Trigonal Sc9B3In2Sn from first principles

This crystal was derived from Sc3BPb (Pm-3m) by replacing Pb by In, then replacing 33.3% of the In by Sn in an ordered pattern.

The geometry is from r2SCAN (VASP, 520 eV cutoff) under symmetry constraints. Single-point runs followed with TPSS (VASP). Values from PBEsol (VASP) and the machine-learned potential SevenNet-0 follow a separate relaxation.

Computing times, on virtual CPUs of a shared server
Method | k-points | One run
r2SCAN (VASP) | 6×6×4 | not given
r2SCAN (GPAW) | 6×6×4 | 46 min on 8 CPUs
PBEsol (VASP) | 6×6×4 | not given
TPSS (VASP) | 6×6×4 | not given
SevenNet-0 | n/a | under 1 s on 1 CPU
One run is the wall time to compute the 15-atom cell from scratch, at fixed geometry with those k-points, plus any analysis of its bands, orbitals and charges, which differs between methods.

The density of states is a broadened average over interpolated bands, and can be 20% or more from the value at the Fermi level itself. The orbitals' densities at the program's own Fermi level add up to more than the r2SCAN density of states. Two such values in three are over 10% too low, and some by half.

data_Sc9B3In2Sn
_symmetry_space_group_name_H-M 'P-3m1'
_symmetry_Int_Tables_number 164
_cell_length_a 6.612
_cell_length_b 6.612
_cell_length_c 8.092
_cell_angle_alpha 90
_cell_angle_beta 90
_cell_angle_gamma 120
loop_
_atom_site_label
_atom_site_fract_x
_atom_site_fract_y
_atom_site_fract_z
B1 0.3333 0.6667 0.1661
B2 0 0 0.5
Sc1 0 0.5 0
Sc2 0.1669 0.3339 0.3339
Sn1 0 0 0
In1 0.6667 0.3333 0.3327

Formation energy (eV/atom): r2SCAN gives −0.573, PBEsol gives −0.492, SevenNet-0 gives −0.519
Volume per atom (Å³): r2SCAN gives 20.42, PBEsol gives 19.79, SevenNet-0 gives 20.62
Bulk modulus (GPa): SevenNet-0 gives 72
Density of states within 0.4 eV of E_F (states/eV per atom): r2SCAN gives 0.54, PBEsol gives 0.64, TPSS gives 0.63

It has no band gap in r2SCAN, and the states at the Fermi level are mainly Sc d.

At 0 K, SevenNet-0 finds a vibration that is very soft or unstable. Its r2SCAN energy of mixing from Sc3BIn and Sc3BSn in the Pm-3m structure is −4 meV/atom.